Tetragonal SnCdSSe from first principles

This crystal was built from SnGeSSe (Pm; itself made from GeSe by substitution) by replacing Ge by Cd.

Method
We optimised the atoms and lattice with plane-wave rev-vdW-DF2 in VASP, keeping the symmetry.

Computing times, on virtual CPUs of a shared server
Method | k-points | One run
rev-vdW-DF2 (VASP) | 8×9×3 | 3 min on 2 CPUs
One run is the wall time to compute the 8-atom cell from scratch, at fixed geometry with those k-points, plus any analysis of its bands, orbitals and charges, which differs between methods.

An atom moved by 1.1 Å as the cell relaxed, so its bonds may not be those that it was built with. The density of states is a broadened average over interpolated bands, and can be 20% or more from the value at the Fermi level itself. The formation energy's elemental references include the S8 molecule.

Structure
The crystal is tetragonal (P4mm). Its primitive cell in POSCAR format:
SnCdSSe
1.0
4.0732 0 -0.0013
0 4.0732 0
0.0036 0 11.4858
S Cd Se Sn
2 2 2 2
Direct
0.75 0 0.1337
0.25 0.5 0.3728
0.75 0 0.8839
0.75 0 0.3699
0.25 0.5 0.8736
0.75 0 0.6161
0.25 0.5 0.1333
0.25 0.5 0.6169

Properties
Method | Formation energy (eV/atom) | Volume per atom (Å³) | Density of states at E_F (states/eV per atom)
rev-vdW-DF2 | −0.518 | 23.82 | 0.18

It has no band gap in rev-vdW-DF2.